Relaxed structures: MnPd

In MnPd, one Mn atom in 16 was replaced by Cd, In or Sb. All runs used one cell of 32 atoms, in which the atoms and the lattice relaxed.

Cd substituting for Mn in MnPd (Pm-3m), 1 in 16, spin-polarized, relaxed in PBEsol:
{"group": "Fm-3m", "cell": {"a": 12.252}, "sites": [["Cd", "4a", 0, 0, 0], ["Mn", "4b", 0, 0, 0.5], ["Mn", "8c", 0.25, 0.25, 0.25], ["Mn", "24d", 0, 0.25, 0.25], ["Mn", "24e", 0, 0, 0.2516], ["Pd", "32f", 0.125, 0.125, 0.375], ["Pd", "32f", 0.1272, 0.1272, 0.1272]]}

In substituting for Mn in MnPd (Pm-3m), 1 in 16, spin-polarized, relaxed in PBEsol:
{"group": "Fm-3m", "cell": {"a": 12.263}, "sites": [["In", "4a", 0, 0, 0], ["Mn", "4b", 0, 0, 0.5], ["Mn", "8c", 0.25, 0.25, 0.25], ["Mn", "24d", 0, 0.25, 0.25], ["Mn", "24e", 0, 0, 0.2528], ["Pd", "32f", 0.1252, 0.1252, 0.3748], ["Pd", "32f", 0.1268, 0.1268, 0.1268]]}

Sb substituting for Mn in MnPd (Pm-3m), 1 in 16, spin-polarized, relaxed in PBEsol:
{"group": "Fm-3m", "cell": {"a": 12.273}, "sites": [["Mn", "4b", 0, 0, 0.5], ["Mn", "8c", 0.25, 0.25, 0.25], ["Mn", "24d", 0, 0.25, 0.25], ["Mn", "24e", 0, 0, 0.2544], ["Pd", "32f", 0.1253, 0.1253, 0.3747], ["Pd", "32f", 0.1266, 0.1266, 0.1266], ["Sb", "4a", 0, 0, 0]]}
